Relaxed structures: Ca4HgPb2

In Ca4HgPb2, every Hg atom was replaced by Zn or Cd. Each began in the structure of Ca4HgPb2, and the atoms and the lattice relaxed within its symmetry.

Ca4HgPb2 (R-3m), relaxed in PBEsol (VASP):
{"group": "R-3m", "cell": {"a": 5.364, "c": 26.22}, "sites": [["Ca", "6c", 0, 0, 0.1241], ["Ca", "6c", 0, 0, 0.3745], ["Hg", "3a", 0, 0, 0], ["Pb", "6c", 0, 0, 0.248]]}

Ca4HgPb2 (R-3m), relaxed in N12 (VASP):
{"group": "R-3m", "cell": {"a": 5.405, "c": 26.323}, "sites": [["Ca", "6c", 0, 0, 0.1246], ["Ca", "6c", 0, 0, 0.3753], ["Hg", "3a", 0, 0, 0], ["Pb", "6c", 0, 0, 0.2485]]}

Ca4HgPb2 (R-3m), relaxed in HSE06 (VASP):
{"group": "R-3m", "cell": {"a": 5.444, "c": 26.636}, "sites": [["Ca", "6c", 0, 0, 0.1245], ["Ca", "6c", 0, 0, 0.375], ["Hg", "3a", 0, 0, 0], ["Pb", "6c", 0, 0, 0.2481]]}

Ca4HgPb2 (R-3m), relaxed in PBEsol+D3(BJ) (SIESTA):
{"group": "R-3m", "cell": {"a": 5.24, "c": 25.641}, "sites": [["Ca", "6c", 0, 0, 0.1247], ["Ca", "6c", 0, 0, 0.3751], ["Hg", "3a", 0, 0, 0], ["Pb", "6c", 0, 0, 0.2481]]}

Ca4ZnPb2 (R-3m), relaxed in N12 (VASP):
{"group": "R-3m", "cell": {"a": 5.355, "c": 26.098}, "sites": [["Ca", "6c", 0, 0, 0.1235], ["Ca", "6c", 0, 0, 0.3741], ["Pb", "6c", 0, 0, 0.249], ["Zn", "3a", 0, 0, 0]]}

Ca4ZnPb2 (R-3m), relaxed in r2SCAN (VASP):
{"group": "R-3m", "cell": {"a": 5.378, "c": 26.31}, "sites": [["Ca", "6c", 0, 0, 0.1232], ["Ca", "6c", 0, 0, 0.3734], ["Pb", "6c", 0, 0, 0.248], ["Zn", "3a", 0, 0, 0]]}

Ca4ZnPb2 (R-3m), relaxed in HSE06 (VASP):
{"group": "R-3m", "cell": {"a": 5.408, "c": 26.428}, "sites": [["Ca", "6c", 0, 0, 0.124], ["Ca", "6c", 0, 0, 0.3744], ["Pb", "6c", 0, 0, 0.2487], ["Zn", "3a", 0, 0, 0]]}

Ca4CdPb2 (R-3m), relaxed in N12 (VASP):
{"group": "R-3m", "cell": {"a": 5.408, "c": 26.248}, "sites": [["Ca", "6c", 0, 0, 0.1259], ["Ca", "6c", 0, 0, 0.3768], ["Cd", "3a", 0, 0, 0], ["Pb", "6c", 0, 0, 0.25]]}

Ca4CdPb2 (R-3m), relaxed in HSE06 (VASP):
{"group": "R-3m", "cell": {"a": 5.456, "c": 26.63}, "sites": [["Ca", "6c", 0, 0, 0.1253], ["Ca", "6c", 0, 0, 0.3759], ["Cd", "3a", 0, 0, 0], ["Pb", "6c", 0, 0, 0.2486]]}

Ca4CdPb2 (R-3m), relaxed in PBEsol+D3(BJ) (SIESTA):
{"group": "R-3m", "cell": {"a": 5.265, "c": 25.648}, "sites": [["Ca", "6c", 0, 0, 0.1258], ["Ca", "6c", 0, 0, 0.3767], ["Cd", "3a", 0, 0, 0], ["Pb", "6c", 0, 0, 0.249]]}

Ca4ZnPb2 (R-3m), held on the lattice of Ca4HgPb2, relaxed in PBEsol (VASP):
{"group": "R-3m", "cell": {"a": 5.364, "c": 26.22}, "sites": [["Ca", "6c", 0, 0, 0.1232], ["Ca", "6c", 0, 0, 0.3736], ["Pb", "6c", 0, 0, 0.2486], ["Zn", "3a", 0, 0, 0]]}

Ca4ZnPb2 (R-3m), held on the lattice of Ca4HgPb2, relaxed in N12 (VASP):
{"group": "R-3m", "cell": {"a": 5.405, "c": 26.321}, "sites": [["Ca", "6c", 0, 0, 0.1233], ["Ca", "6c", 0, 0, 0.3739], ["Pb", "6c", 0, 0, 0.2489], ["Zn", "3a", 0, 0, 0]]}

Ca4ZnPb2 (R-3m), held on the lattice of Ca4HgPb2, relaxed in r2SCAN (VASP):
{"group": "R-3m", "cell": {"a": 5.417, "c": 26.532}, "sites": [["Ca", "6c", 0, 0, 0.1229], ["Ca", "6c", 0, 0, 0.3732], ["Pb", "6c", 0, 0, 0.248], ["Zn", "3a", 0, 0, 0]]}

Ca4ZnPb2 (R-3m), held on the lattice of Ca4HgPb2, relaxed in HSE06 (VASP):
{"group": "R-3m", "cell": {"a": 5.445, "c": 26.64}, "sites": [["Ca", "6c", 0, 0, 0.1239], ["Ca", "6c", 0, 0, 0.3742], ["Pb", "6c", 0, 0, 0.2487], ["Zn", "3a", 0, 0, 0]]}
